Monoclinic Y4ZnPdAu2Al8 from first principles

Y4ZnPdAu2Al8 was built from Y2PdAuAl4 (Amm2) by replacing 50% of the Pd by Zn in an ordered pattern.

r2SCAN: meta-GGA DFT (VASP), gave the structure
PET-MAD-S 1.6: machine-learned potential, relaxed for itself

Computing times, on virtual CPUs of a shared Intel Xeon server
Method | k-points | One run
r2SCAN (VASP) | 6×5×5 | not given
r2SCAN (GPAW) | 6×5×5 | 11 min on 8 CPUs
PET-MAD-S 1.6 | n/a | under 1 s on 1 CPU
One run is the wall time to compute the 16-atom cell from scratch, at fixed geometry with those k-points, plus any analysis of its bands, orbitals and charges, which differs between methods.

The density of states is a broadened average over interpolated bands, and can be 20% or more from the value at the Fermi level itself.

Formation energy (eV/atom): r2SCAN gives −0.697, PET-MAD-S 1.6 gives −0.698
Volume per atom (Å³): r2SCAN gives 19.09, PET-MAD-S 1.6 gives 19.17
Bulk modulus (GPa): PET-MAD-S 1.6 gives 88
Density of states within 0.4 eV of E_F (states/eV per atom): r2SCAN gives 0.34

It has no band gap in r2SCAN.

At 0 K, PET-MAD-S 1.6 finds no imaginary vibration in a supercell of 32 atoms.

{"space_group": "Cm (No. 8)", "abc_angstrom": [8.768, 13.586, 5.58], "angles": [90, 113.23, 90], "sites": [["Al", "4b", 0.1405, 0.4022, 0.5881], ["Al", "4b", 0.1548, 0.0972, 0.591], ["Al", "4b", 0.2756, 0.3448, 0.1042], ["Al", "4b", 0.2794, 0.1465, 0.1178], ["Y", "2a", 0.9954, 0, 0.0092], ["Y", "2a", 0.5076, 0, 0.0079], ["Y", "4b", 0.4233, 0.254, 0.692], ["Zn", "2a", 0.8596, 0, 0.4368], ["Pd", "2a", 0.3595, 0, 0.437], ["Au", "4b", 0.0669, 0.2496, 0.268]]}